Crystal record: Li2Au3Cl6 (C2/m)

Li2Au3Cl6 was derived from Li2Cu3F6 (C2/m; itself made from Li2Ag3F6 by substitution) by replacing Cu by Au, then replacing F by Cl.

The geometry is from PBE (VASP, 520 eV cutoff) under symmetry constraints.

Computing times, on virtual CPUs of a shared server
Method | k-points | One run
PBE (VASP) | 6×6×3 | 5.1 min on 2 CPUs
r2SCAN+D4 (VASP) | 6×6×3 | 8.4 min on 4 CPUs
One run is the wall time to compute the 11-atom cell from scratch, at fixed geometry with those k-points, plus any analysis of its bands, orbitals and charges, which differs between methods.

The cell's proportions changed by 24% as it relaxed. A machine-learned potential finds that this structure, once disturbed, distorts and gains at least 127 meV per atom. The density of states is a broadened average over interpolated bands, and can be 20% or more from the value at the Fermi level itself. The orbitals' densities at the program's own Fermi level add up to more than the PBE density of states. Two such values in three are over 10% too low, and some by half. A review of the runs doubts the density of states, as the average over energy may be far from the value at the Fermi level itself, and can even change the other way.

The crystal is monoclinic (C2/m). Its primitive cell in POSCAR format:
Li2Au3Cl6
1.0
3.994 -3.4644 0.2078
3.994 3.4644 0.2078
-1.9638 0 9.7445
Li Cl Au
2 6 3
Direct
0.6921 0.6921 0.2225
0.3079 0.3079 0.7775
0.2953 0.821 0.8284
0.6894 0.6894 0.4506
0.179 0.7047 0.1716
0.821 0.2953 0.8284
0.3106 0.3106 0.5494
0.7047 0.179 0.1716
0 0 0
0.9251 0.9251 0.6186
0.0749 0.0749 0.3814

Formation energy (eV/atom): PBE gives −0.648
Volume per atom (Å³): PBE gives 24.77
Density of states within 0.4 eV of E_F (states/eV per atom): PBE gives 0.37

It has no band gap in PBE, and the states at the Fermi level are mainly Au d and Cl p. Local-orbital optB88-vdW in the program SIESTA disagrees on the volume per atom, giving 22.07 Å³. The machine-learned potential SevenNet-l3i5 has no result, as it relaxes the crystal to another structure.